Relaxed structures: CrMoN2

One point defect at a time was put into CrMoN2: Cr vacancy; Cr-on-Mo antisite. The perfect cell has 32 atoms. Its lattice was held, and the atoms relaxed.

A neutral Cr vacancy in CrMoN2 (Pmm2), 32-atom cell, spin-polarized, relaxed in PBEsol (VASP):
{"group": "Fmm2", "cell": {"a": 10.83, "b": 11.07, "c": 9.525}, "sites": [["Cr", "4a", 0, 0, 0.8751], ["Cr", "8b", 0.25, 0.25, 0.3786], ["Cr", "8c", 0, 0.2432, 0.8759], ["Cr", "8d", 0.2464, 0, 0.376], ["Mo", "8c", 0, 0.1232, 0.1269], ["Mo", "8c", 0, 0.1252, 0.6172], ["Mo", "16e", 0.2499, 0.1258, 0.1238], ["N", "8d", 0.1231, 0, 0.7095], ["N", "8d", 0.1306, 0, 0.2124], ["N", "16e", 0.1229, 0.1241, 0.9527], ["N", "16e", 0.124, 0.2495, 0.2146], ["N", "16e", 0.1328, 0.1267, 0.456]]}

A neutral Cr-on-Mo antisite in CrMoN2 (Pmm2), 32-atom cell, spin-polarized, relaxed in PBEsol (VASP):
{"group": "Fmm2", "cell": {"a": 10.83, "b": 11.07, "c": 9.525}, "sites": [["Cr", "4a", 0, 0, 0.9964], ["Cr", "8c", 0, 0.1231, 0.7539], ["Cr", "8c", 0, 0.1234, 0.2501], ["Cr", "16e", 0.2499, 0.1251, 0.2516], ["Mo", "4a", 0, 0, 0.4982], ["Mo", "8b", 0.25, 0.25, 0.4986], ["Mo", "8c", 0, 0.2486, 0.9984], ["Mo", "8d", 0.2469, 0, 0.9987], ["N", "8d", 0.122, 0, 0.8315], ["N", "8d", 0.1255, 0, 0.3277], ["N", "16e", 0.1231, 0.123, 0.087], ["N", "16e", 0.1248, 0.2498, 0.8276], ["N", "16e", 0.1253, 0.1248, 0.589]]}
